Relaxed structures: GeSi3O8

Hydrostatic pressure was applied to GeSi3O8. The atoms and the lattice relaxed at each pressure.

GeSi3O8 (Immm), at 2 GPa, relaxed in PBEsol:
{"group": "Immm", "cell": {"a": 5.456, "b": 5.974, "c": 6.021}, "sites": [["Ge", "2b", 0, 0.5, 0.5], ["O", "4i", 0, 0, 0.3088], ["O", "4j", 0, 0.5, 0.1882], ["O", "8n", 0.2385, 0.1983, 0], ["Si", "2a", 0, 0, 0], ["Si", "4f", 0.2493, 0.5, 0]]}

GeSi3O8 (Immm), at 4 GPa, relaxed in PBEsol:
{"group": "Immm", "cell": {"a": 5.448, "b": 5.958, "c": 6.004}, "sites": [["Ge", "2b", 0, 0.5, 0.5], ["O", "4i", 0, 0, 0.3084], ["O", "4j", 0, 0.5, 0.1885], ["O", "8n", 0.2385, 0.1986, 0], ["Si", "2a", 0, 0, 0], ["Si", "4f", 0.2494, 0.5, 0]]}

GeSi3O8 (Immm), at 6 GPa, relaxed in PBEsol:
{"group": "Immm", "cell": {"a": 5.441, "b": 5.942, "c": 5.987}, "sites": [["Ge", "2b", 0, 0.5, 0.5], ["O", "4i", 0, 0, 0.3081], ["O", "4j", 0, 0.5, 0.1887], ["O", "8n", 0.2385, 0.1988, 0], ["Si", "2a", 0, 0, 0], ["Si", "4f", 0.2494, 0.5, 0]]}

GeSi3O8 (Immm), at 8 GPa, relaxed in PBEsol:
{"group": "Immm", "cell": {"a": 5.434, "b": 5.927, "c": 5.971}, "sites": [["Ge", "2b", 0, 0.5, 0.5], ["O", "4i", 0, 0, 0.3079], ["O", "4j", 0, 0.5, 0.1889], ["O", "8n", 0.2386, 0.199, 0], ["Si", "2a", 0, 0, 0], ["Si", "4f", 0.2494, 0.5, 0]]}

GeSi3O8 (Immm), at 8 GPa, relaxed in r2SCAN:
{"group": "Immm", "cell": {"a": 5.415, "b": 5.915, "c": 5.96}, "sites": [["Ge", "2b", 0, 0.5, 0.5], ["O", "4i", 0, 0, 0.3079], ["O", "4j", 0, 0.5, 0.1891], ["O", "8n", 0.2389, 0.1989, 0], ["Si", "2a", 0, 0, 0], ["Si", "4f", 0.2492, 0.5, 0]]}
